Relaxed structures: YScO3

The amount of Nb in YScO3 was varied, by putting it in place of one Y atom in cells of 40 and 20 atoms. In each cell the atoms and the lattice relaxed.

YScO3 (Pnma), relaxed in r2SCANh:
{"group": "Pnma", "cell": {"a": 5.702, "b": 7.896, "c": 5.412}, "sites": [["O", "4c", 0.0568, 0.75, 0.1291], ["O", "8d", 0.194, 0.5676, 0.6911], ["Sc", "4a", 0, 0, 0], ["Y", "4c", 0.063, 0.25, 0.4803]]}

Nb substituting for Y in YScO3 (Pnma), 12.5% Nb, spin-polarized, relaxed in HSE06:
40
Lattice="-5.6825 0 -5.3993 5.6627 0 -5.3783 0 -7.9328 0" pbc="T T T"
Sc -0.026 -7.9 -10.761
Sc -0.026 -4 -10.761
O 0.312 -1.983 -10.069
O -1.098 -7.326 -9.089
O -1.098 -4.573 -9.089
Nb 0.42 -5.95 -8.309
Sc -2.83 -7.911 -8.078
Sc -2.83 -3.988 -8.078
Sc 2.807 -3.957 -8.068
Sc 2.807 -0.009 -8.068
Y -0.344 -1.983 -7.961
O -3.206 -5.95 -7.37
O 2.388 -5.95 -7.374
O 1.145 -3.348 -6.996
O 1.145 -0.618 -6.996
O -1.741 -3.427 -6.419
O 3.935 -3.436 -6.417
O -1.741 -0.54 -6.419
O 3.935 -0.53 -6.417
O -0.326 -5.95 -6.229
Y -3.203 -1.983 -5.536
Y 2.465 -1.983 -5.489
Sc 0.002 -7.917 -5.423
Sc 0.002 -3.983 -5.423
Y -2.469 -5.95 -5.281
Y 3.162 -5.95 -5.274
O 0.308 -1.983 -4.672
O 1.718 -7.382 -4.338
O -4.001 -7.319 -4.31
O -4.001 -4.58 -4.31
O 1.718 -4.517 -4.338
O -1.139 -7.358 -3.773
O -1.139 -4.541 -3.773
O -2.519 -1.983 -3.413
O 3.178 -1.983 -3.371
Y 0.344 -5.95 -2.825
Y -0.344 -1.983 -2.569
O 1.117 -3.422 -1.635
O 1.117 -0.545 -1.635
O -0.379 -5.95 -0.752

Nb substituting for Y in YScO3 (Pnma), 12.5% Nb, spin-polarized, relaxed in PBEsol:
40
Lattice="-5.683 0 -5.3806 5.6519 0 -5.3478 0 -7.8746 0" pbc="T T T"
Sc -0.035 -7.83 -10.705
Sc -0.035 -3.982 -10.705
O 0.294 -1.969 -10.021
O -1.092 -7.264 -9.02
O -1.092 -4.548 -9.02
Nb 0.423 -5.906 -8.282
Sc -2.837 -7.853 -8.043
Sc -2.837 -3.959 -8.043
Sc 2.795 -3.926 -8.028
Sc 2.795 -0.011 -8.028
Y -0.362 -1.969 -7.924
O -3.209 -5.906 -7.336
O 2.346 -5.906 -7.337
O 1.141 -3.313 -6.965
O 1.141 -0.624 -6.965
O -1.751 -3.408 -6.382
O 3.918 -3.421 -6.374
O -1.751 -0.529 -6.382
O 3.918 -0.516 -6.374
O -0.314 -5.906 -6.253
Y -3.219 -1.969 -5.515
Y 2.451 -1.969 -5.455
Sc 0 -7.86 -5.402
Sc 0 -3.952 -5.402
Y -2.454 -5.906 -5.264
Y 3.156 -5.906 -5.257
O 0.296 -1.969 -4.648
O -3.997 -7.254 -4.295
O 1.716 -7.332 -4.323
O -3.997 -4.558 -4.295
O 1.716 -4.48 -4.323
O -1.139 -7.299 -3.759
O -1.139 -4.513 -3.759
O -2.522 -1.969 -3.404
O 3.169 -1.969 -3.347
Y 0.353 -5.906 -2.815
Y -0.356 -1.969 -2.549
O 1.109 -3.401 -1.631
O 1.109 -0.536 -1.631
O -0.392 -5.906 -0.761

Nb substituting for Y in YScO3 (Pnma), 12.5% Nb, spin-polarized, relaxed in r2SCAN:
40
Lattice="-5.7065 0 -5.4103 5.6825 0 -5.385 0 -7.9204 0" pbc="T T T"
Sc -0.029 -7.886 -10.778
Sc -0.029 -3.995 -10.778
O 0.301 -1.98 -10.089
O -1.099 -7.319 -9.092
O -1.099 -4.561 -9.092
Nb 0.422 -5.94 -8.323
Sc -2.846 -7.9 -8.092
Sc -2.846 -3.98 -8.092
Sc 2.815 -3.952 -8.08
Sc 2.815 -0.008 -8.08
Y -0.355 -1.98 -7.978
O -3.214 -5.94 -7.386
O 2.394 -5.94 -7.388
O 1.144 -3.346 -7.013
O 1.144 -0.615 -7.013
O -1.757 -3.43 -6.421
O 3.941 -3.439 -6.417
O -1.757 -0.53 -6.421
O 3.941 -0.521 -6.417
O -0.318 -5.94 -6.249
Y -3.224 -1.98 -5.541
Y 2.467 -1.98 -5.491
Sc 0.001 -7.905 -5.432
Sc 0.001 -3.976 -5.432
Y -2.471 -5.94 -5.297
Y 3.178 -5.94 -5.288
O 0.3 -1.98 -4.684
O 1.729 -7.378 -4.352
O 1.729 -4.502 -4.352
O -4.011 -7.313 -4.327
O -4.011 -4.567 -4.327
O -1.139 -7.351 -3.773
O -1.139 -4.529 -3.773
O -2.535 -1.98 -3.417
O 3.183 -1.98 -3.37
Y 0.353 -5.94 -2.826
Y -0.354 -1.98 -2.577
O 1.113 -3.424 -1.645
O 1.113 -0.537 -1.645
O -0.378 -5.94 -0.753

Nb substituting for Y in YScO3 (Pnma), 12.5% Nb, spin-polarized, relaxed in r2SCANh:
40
Lattice="-5.6945 0 -5.4023 5.6721 0 -5.3786 0 -7.9081 0" pbc="T T T"
Sc -0.028 -7.876 -10.765
Sc -0.028 -3.986 -10.765
O 0.302 -1.977 -10.077
O -1.098 -7.31 -9.085
O -1.098 -4.552 -9.085
Nb 0.42 -5.931 -8.309
Sc -2.838 -7.888 -8.081
Sc -2.838 -3.974 -8.081
Sc 2.811 -3.946 -8.07
Sc 2.811 -0.008 -8.07
Y -0.353 -1.977 -7.967
O -3.207 -5.931 -7.378
O 2.397 -5.931 -7.379
O 1.142 -3.343 -7.004
O 1.142 -0.611 -7.004
O -1.751 -3.425 -6.414
O 3.936 -3.433 -6.411
O -1.751 -0.53 -6.414
O 3.936 -0.521 -6.411
O -0.32 -5.931 -6.23
Y -3.216 -1.977 -5.532
Y 2.464 -1.977 -5.485
Sc 0.001 -7.892 -5.423
Sc 0.001 -3.97 -5.423
Y -2.469 -5.931 -5.289
Y 3.173 -5.931 -5.28
O 0.3 -1.977 -4.679
O 1.725 -7.367 -4.345
O -4.004 -7.304 -4.32
O -4.004 -4.558 -4.32
O 1.725 -4.495 -4.345
O -1.136 -7.342 -3.766
O -1.136 -4.52 -3.766
O -2.53 -1.977 -3.41
O 3.177 -1.977 -3.366
Y 0.351 -5.931 -2.821
Y -0.352 -1.977 -2.575
O 1.113 -3.418 -1.643
O 1.113 -0.536 -1.643
O -0.373 -5.931 -0.748

Nb substituting for Y in YScO3 (Pnma), 25% Nb, spin-polarized, relaxed in HSE06:
20
Lattice="0.02 0 5.3612 5.6541 0 0.0213 0 7.9478 0" pbc="T T T"
Y 3.193 1.987 0.123
O 0.323 5.961 0.722
O 1.681 0.617 1.089
O 1.681 3.357 1.089
O 4.554 0.631 1.66
O 4.554 3.343 1.66
O 3.174 5.961 2.009
Nb 0.427 1.987 2.438
Sc 2.839 0.012 2.714
Sc 2.839 3.962 2.714
Y 5.345 5.961 2.838
O 2.375 1.987 3.409
O 1.179 4.59 3.781
O 1.179 7.332 3.781
O 3.951 4.497 4.36
O 3.951 7.424 4.36
O 5.312 1.987 4.487
Y 2.487 5.961 5.246
Sc 0.031 0.052 5.343
Sc 0.031 3.922 5.343

Nb substituting for Y in YScO3 (Pnma), 25% Nb, spin-polarized, relaxed in PBEsol:
20
Lattice="0.0296 0 5.3297 5.656 0 0.0313 0 7.8764 0" pbc="T T T"
Y 3.211 1.969 0.113
O 0.317 5.907 0.721
O 1.695 0.616 1.08
O 1.695 3.322 1.08
O 4.572 0.635 1.683
O 4.572 3.303 1.683
O 3.179 5.907 2.01
Nb 0.443 1.969 2.397
Sc 2.842 0.01 2.707
Sc 2.842 3.929 2.707
Y 5.341 5.907 2.838
O 2.345 1.969 3.397
O 1.186 4.557 3.757
O 1.186 7.258 3.757
O 5.328 1.969 4.403
O 3.948 4.436 4.363
O 3.948 7.379 4.363
Y 2.485 5.907 5.227
Sc 0.048 0.065 5.31
Sc 0.048 3.873 5.31

Nb substituting for Y in YScO3 (Pnma), 25% Nb, spin-polarized, relaxed in r2SCAN:
20
Lattice="0.0245 0 5.3687 5.679 0 0.026 0 7.9294 0" pbc="T T T"
Y 3.216 1.982 0.115
O 0.316 5.947 0.719
O 1.698 0.608 1.083
O 1.698 3.356 1.083
O 4.584 0.625 1.68
O 4.584 3.34 1.68
O 3.185 5.947 2.02
Nb 0.437 1.982 2.437
Sc 2.852 0.011 2.722
Sc 2.852 3.953 2.722
Y 5.362 5.947 2.844
O 2.387 1.982 3.413
O 1.182 4.577 3.78
O 1.182 7.318 3.78
O 3.963 4.474 4.382
O 3.963 7.42 4.382
O 5.349 1.982 4.483
Y 2.495 5.947 5.263
Sc 0.037 0.054 5.35
Sc 0.037 3.911 5.35

Nb substituting for Y in YScO3 (Pnma), 25% Nb, spin-polarized, relaxed in r2SCANh:
20
Lattice="0.0225 0 5.3631 5.6666 0 0.0239 0 7.9185 0" pbc="T T T"
Y 3.206 1.98 0.116
O 0.315 5.939 0.716
O 1.692 0.605 1.083
O 1.692 3.354 1.083
O 4.572 0.621 1.673
O 4.572 3.338 1.673
O 3.177 5.939 2.016
Nb 0.433 1.98 2.44
Sc 2.846 0.012 2.716
Sc 2.846 3.947 2.716
Y 5.351 5.939 2.837
O 2.388 1.98 3.407
O 1.178 4.568 3.776
O 1.178 7.31 3.776
O 3.955 4.471 4.373
O 3.955 7.407 4.373
O 5.334 1.98 4.492
Sc 0.034 0.051 5.344
Sc 0.034 3.909 5.344
Y 2.489 5.939 5.255
